Relaxed structures: Mg2ZnCoF8

In Mg2ZnCoF8, a fraction x of the Co atoms was replaced by Ni. Every composition used one cell of 24 atoms with 2 of these sites, and the atoms and the lattice relaxed.

Mg4Zn2CoNiF16 (P-1), spin-polarized, relaxed in PBEsol (GPAW):
{"group": "P-1", "cell": {"a": 6.18, "b": 7.281, "c": 7.287, "alpha": 79.72, "beta": 64.96, "gamma": 64.97}, "sites": [["Co", "1c", 0, 0.5, 0], ["F", "2i", 0.1452, 0.6983, 0.5028], ["F", "2i", 0.1476, 0.197, 0.999], ["F", "2i", 0.1536, 0.9988, 0.6965], ["F", "2i", 0.1579, 0.4989, 0.1979], ["F", "2i", 0.3431, 0.302, 0.5016], ["F", "2i", 0.3444, 0.803, 0.9982], ["F", "2i", 0.3489, 0.9979, 0.3057], ["F", "2i", 0.3548, 0.4975, 0.8042], ["Mg", "1a", 0, 0, 0], ["Mg", "1e", 0.5, 0.5, 0], ["Mg", "1f", 0.5, 0, 0.5], ["Mg", "1g", 0, 0.5, 0.5], ["Ni", "1b", 0, 0, 0.5], ["Zn", "1d", 0.5, 0, 0], ["Zn", "1h", 0.5, 0.5, 0.5]]}

Mg2ZnNiF8 (P-1), spin-polarized, relaxed in r2SCAN (VASP):
{"group": "P-1", "cell": {"a": 4.647, "b": 5.561, "c": 5.563, "alpha": 66.96, "beta": 89.95, "gamma": 89.97}, "sites": [["F", "2i", 0.1964, 0.1571, 0.1444], ["F", "2i", 0.199, 0.6437, 0.6573], ["F", "2i", 0.2999, 0.6491, 0.1553], ["F", "2i", 0.3095, 0.1539, 0.6481], ["Mg", "1c", 0, 0.5, 0], ["Mg", "1h", 0.5, 0.5, 0.5], ["Ni", "1d", 0.5, 0, 0], ["Zn", "1b", 0, 0, 0.5]]}

Mg2ZnNiF8 (P-1), spin-polarized, relaxed in PBEsol (GPAW):
{"group": "P-1", "cell": {"a": 4.666, "b": 5.58, "c": 5.588, "alpha": 66.87, "beta": 89.91, "gamma": 89.92}, "sites": [["F", "2i", 0.196, 0.6452, 0.6552], ["F", "2i", 0.1986, 0.1555, 0.1471], ["F", "2i", 0.3025, 0.6508, 0.1535], ["F", "2i", 0.308, 0.1524, 0.6509], ["Mg", "1c", 0, 0.5, 0], ["Mg", "1h", 0.5, 0.5, 0.5], ["Ni", "1d", 0.5, 0, 0], ["Zn", "1b", 0, 0, 0.5]]}
